Relaxed structures: Al2SiO5

The crystal structure of Al2SiO5 was changed from Pnma to C2/c or Cmcm. The composition was held, and the atoms and the lattice relaxed within each structure's symmetry.

Al2SiO5 (C2/c), relaxed in r2SCAN (VASP):
{"group": "C2/c", "cell": {"a": 9.396, "b": 4.67, "c": 6.623, "beta": 111.96}, "sites": [["Al", "8f", 0.1331, 0.0098, 0.227], ["O", "4e", 0, 0.3124, 0.75], ["O", "8f", 0.0814, 0.1739, 0.4518], ["O", "8f", 0.1805, 0.357, 0.1457], ["Si", "4b", 0, 0.5, 0]]}

Al2SiO5 (Cmcm), relaxed in r2SCAN (VASP):
{"group": "Cmcm", "cell": {"a": 3.528, "b": 9.18, "c": 9.086}, "sites": [["Al", "8f", 0, 0.1354, 0.5671], ["O", "4c", 0, 0.2604, 0.75], ["O", "8f", 0, 0.0548, 0.118], ["O", "8f", 0, 0.3128, 0.0894], ["Si", "4c", 0, 0.1843, 0.25]]}
